Relaxed structures: IrNi6Ag

In IrNi6Ag, a fraction x of the Ni atoms was replaced by Pt. Every composition used one cell of 16 atoms with 12 of these sites, and the atoms and the lattice relaxed.

IrNi6Ag (P4/mmm), spin-polarized, relaxed in PBEsol:
{"group": "P4/mmm", "cell": {"a": 3.602, "c": 7.177}, "sites": [["Ag", "1d", 0.5, 0.5, 0.5], ["Ir", "1c", 0.5, 0.5, 0], ["Ni", "1a", 0, 0, 0], ["Ni", "1b", 0, 0, 0.5], ["Ni", "4i", 0, 0.5, 0.2417]]}

IrNi6Ag (P4/mmm), spin-polarized, relaxed in HSE06 (doubtful):
{"group": "P4/mmm", "cell": {"a": 3.679, "c": 7.271}, "sites": [["Ag", "1d", 0.5, 0.5, 0.5], ["Ir", "1c", 0.5, 0.5, 0], ["Ni", "1a", 0, 0, 0], ["Ni", "1b", 0, 0, 0.5], ["Ni", "4i", 0, 0.5, 0.2402]]}

IrNi5PtAg (I212121), spin-polarized, relaxed in r2SCAN (doubtful):
{"group": "I2_12_12_1", "cell": {"a": 5.198, "b": 5.201, "c": 14.901}, "sites": [["Ag", "4b", 0.25, 0.0277, 0], ["Ir", "4a", 0.2381, 0, 0.25], ["Ni", "4a", 0.2464, 0.5, 0.25], ["Ni", "4b", 0.25, 0.4835, 0.5], ["Ni", "4c", 0, 0.25, 0.1311], ["Ni", "4c", 0, 0.25, 0.3722], ["Ni", "4c", 0, 0.25, 0.8678], ["Pt", "4c", 0, 0.25, 0.6262]]}

Ir2Ni5Pt7Ag2 (I-42m), spin-polarized, relaxed in r2SCAN (doubtful):
{"group": "I-42m", "cell": {"a": 5.421, "c": 15.347}, "sites": [["Ag", "4d", 0, 0.5, 0.25], ["Ir", "4c", 0, 0.5, 0], ["Ni", "2b", 0, 0, 0.5], ["Ni", "8i", 0.2492, 0.2492, 0.6186], ["Pt", "2a", 0, 0, 0], ["Pt", "4e", 0, 0, 0.2495], ["Pt", "8i", 0.2426, 0.2426, 0.3795]]}

Ir2Ni3Pt9Ag2 (I4/mmm), spin-polarized, relaxed in r2SCAN (doubtful):
{"group": "I4/mmm", "cell": {"a": 5.483, "c": 15.519}, "sites": [["Ag", "4c", 0, 0.5, 0], ["Ir", "4d", 0, 0.5, 0.25], ["Ni", "2b", 0, 0, 0.5], ["Ni", "4e", 0, 0, 0.2507], ["Pt", "2a", 0, 0, 0], ["Pt", "16m", 0.2486, 0.2486, 0.3689]]}

IrPt6Ag (P4/mmm), relaxed in PBEsol:
{"group": "P4/mmm", "cell": {"a": 3.927, "c": 7.807}, "sites": [["Ag", "1d", 0.5, 0.5, 0.5], ["Ir", "1c", 0.5, 0.5, 0], ["Pt", "1a", 0, 0, 0], ["Pt", "1b", 0, 0, 0.5], ["Pt", "4i", 0, 0.5, 0.2442]]}

IrPt6Ag (P4/mmm), relaxed in r2SCAN:
{"group": "P4/mmm", "cell": {"a": 3.952, "c": 7.846}, "sites": [["Ag", "1d", 0.5, 0.5, 0.5], ["Ir", "1c", 0.5, 0.5, 0], ["Pt", "1a", 0, 0, 0], ["Pt", "1b", 0, 0, 0.5], ["Pt", "4i", 0, 0.5, 0.2435]]}

IrPt6Ag (P4/mmm), relaxed in HSE06:
{"group": "P4/mmm", "cell": {"a": 3.946, "c": 7.805}, "sites": [["Ag", "1d", 0.5, 0.5, 0.5], ["Ir", "1c", 0.5, 0.5, 0], ["Pt", "1a", 0, 0, 0], ["Pt", "1b", 0, 0, 0.5], ["Pt", "4i", 0, 0.5, 0.2426]]}
